Relaxed structures: CoCuAl

Superlattices of CoCuAl and CoCuIn were built with (0001) interfaces. Each has n planes of Al and then n of In, and n was varied. Each stands free: its atoms and lattice relaxed, so the two kinds of layer share one in-plane lattice. The two pure crystals are given unstrained, in the same structure.

Co2Cu2AlIn (P3m1), 2 + 2 superlattice, spin-polarized, unstable to distortion according to a learned potential, relaxed in PBE (VASP):
{"group": "P3m1", "cell": {"a": 2.793, "c": 24.873}, "sites": [["Al", "1a", 0, 0, 0.6699], ["Al", "1a", 0, 0, 0.9073], ["Co", "1c", "2/3", "1/3", 0.0698], ["Co", "1c", "2/3", "1/3", 0.3319], ["Co", "1c", "2/3", "1/3", 0.5949], ["Co", "1c", "2/3", "1/3", 0.8327], ["Cu", "1b", "1/3", "2/3", 0.254], ["Cu", "1b", "1/3", "2/3", 0.5161], ["Cu", "1b", "1/3", "2/3", 0.7528], ["Cu", "1b", "1/3", "2/3", 0.9906], ["In", "1a", 0, 0, 0.1588], ["In", "1a", 0, 0, 0.4213]]}

CoCuIn (P3m1), spin-polarized, unstable to distortion according to a learned potential, relaxed in PBE (VASP):
{"group": "P3m1", "cell": {"a": 2.921, "c": 6.287}, "sites": [["Co", "1c", "2/3", "1/3", 0.3191], ["Cu", "1b", "1/3", "2/3", 0.0214], ["In", "1a", 0, 0, 0.6595]]}
